Relaxed structures: GaS

The crystal structure of GaS was changed from P63/mmc to R-3m, NiAs type, wurtzite or rocksalt. The composition was held, and the atoms and the lattice relaxed within each structure's symmetry.

GaS (P63/mmc), started as P63/mmc, relaxed in PBE+D3(BJ) (VASP):
{"group": "P6_3/mmc", "cell": {"a": 3.587, "c": 15.417}, "sites": [["Ga", "4f", "1/3", "2/3", 0.1706], ["S", "4f", "1/3", "2/3", 0.5999]]}

GaS (P63/mmc), started as P63/mmc, relaxed in PBEsol+D3 (GPAW):
{"group": "P6_3/mmc", "cell": {"a": 3.574, "c": 15.196}, "sites": [["Ga", "4f", "1/3", "2/3", 0.17], ["S", "4f", "1/3", "2/3", 0.5978]]}

GaS (R-3m), relaxed in PBE+D3(BJ) (VASP):
{"group": "R-3m", "cell": {"a": 3.597, "c": 23.031}, "sites": [["Ga", "6c", 0, 0, 0.053], ["S", "6c", 0, 0, 0.2332]]}

GaS (R-3m), relaxed in PBEsol+D3 (GPAW):
{"group": "R-3m", "cell": {"a": 3.584, "c": 22.687}, "sites": [["Ga", "6c", 0, 0, 0.0535], ["S", "6c", 0, 0, 0.2317]]}

GaS (R-3m), relaxed in PBE+D4 (CP2K):
{"group": "R-3m", "cell": {"a": 3.595, "c": 22.679}, "sites": [["Ga", "6c", 0, 0, 0.0539], ["S", "6c", 0, 0, 0.2314]]}

GaS (P63/mmc), started as NiAs type, unstable to distortion according to a learned potential, relaxed in PBE+D3(BJ) (VASP):
{"group": "P6_3/mmc", "cell": {"a": 3.572, "c": 6.449}, "sites": [["Ga", "2a", 0, 0, 0], ["S", "2c", "1/3", "2/3", 0.25]]}

GaS (P63/mmc), started as NiAs type, unstable to distortion according to a learned potential, relaxed in PBEsol+D3 (GPAW):
{"group": "P6_3/mmc", "cell": {"a": 3.526, "c": 6.4}, "sites": [["Ga", "2a", 0, 0, 0], ["S", "2c", "1/3", "2/3", 0.25]]}

GaS (P63/mmc), started as NiAs type, unstable to distortion according to a learned potential, relaxed in PBE+D4 (CP2K):
{"group": "P6_3/mmc", "cell": {"a": 3.566, "c": 6.446}, "sites": [["Ga", "2a", 0, 0, 0], ["S", "2c", "1/3", "2/3", 0.25]]}

GaS (P63/mmc), started as wurtzite, unstable to distortion according to a learned potential, relaxed in PBEsol+D3 (GPAW):
{"group": "P6_3/mmc", "cell": {"a": 4.353, "c": 5.06}, "sites": [["Ga", "2d", "1/3", "2/3", 0.75], ["S", "2c", "1/3", "2/3", 0.25]]}

GaS (Fm-3m), relaxed in PBE+D3(BJ) (VASP):
{"group": "Fm-3m", "cell": {"a": 5.202}, "sites": [["Ga", "4a", 0, 0, 0], ["S", "4b", 0, 0, 0.5]]}

GaS (Fm-3m), relaxed in PBEsol+D3 (GPAW):
{"group": "Fm-3m", "cell": {"a": 5.152}, "sites": [["Ga", "4a", 0, 0, 0], ["S", "4b", 0, 0, 0.5]]}

GaS (Fm-3m), relaxed in r2SCAN+rVV10 (VASP):
{"group": "Fm-3m", "cell": {"a": 5.197}, "sites": [["Ga", "4a", 0, 0, 0], ["S", "4b", 0, 0, 0.5]]}

GaS (Fm-3m), relaxed in PBE+D4 (CP2K):
{"group": "Fm-3m", "cell": {"a": 5.197}, "sites": [["Ga", "4a", 0, 0, 0], ["S", "4b", 0, 0, 0.5]]}
